Relaxed structures: WO3

One point defect at a time was put into WO3: W vacancy; W interstitial; H interstitial. The perfect cell has 32 atoms. Its lattice was held, and the atoms relaxed.

A neutral W interstitial in WO3 (Pm-3m), 32-atom cell, spin-polarized, relaxed in PBEsol (Quantum ESPRESSO):
{"group": "Pm-3m", "cell": {"a": 7.588}, "sites": [["O", "12i", 0, 0.2375, 0.2375], ["O", "12j", 0.2486, 0.2486, 0.5], ["W", "1a", 0, 0, 0], ["W", "8g", 0.2522, 0.2522, 0.2522]]}

A neutral H interstitial in WO3 (Pm-3m), 32-atom cell, spin-polarized, relaxed in PBEsol (Quantum ESPRESSO):
{"group": "Pm-3m", "cell": {"a": 7.588}, "sites": [["H", "1a", 0, 0, 0], ["O", "12i", 0, 0.2502, 0.2502], ["O", "12j", 0.2501, 0.2501, 0.5], ["W", "8g", 0.2501, 0.2501, 0.2501]]}
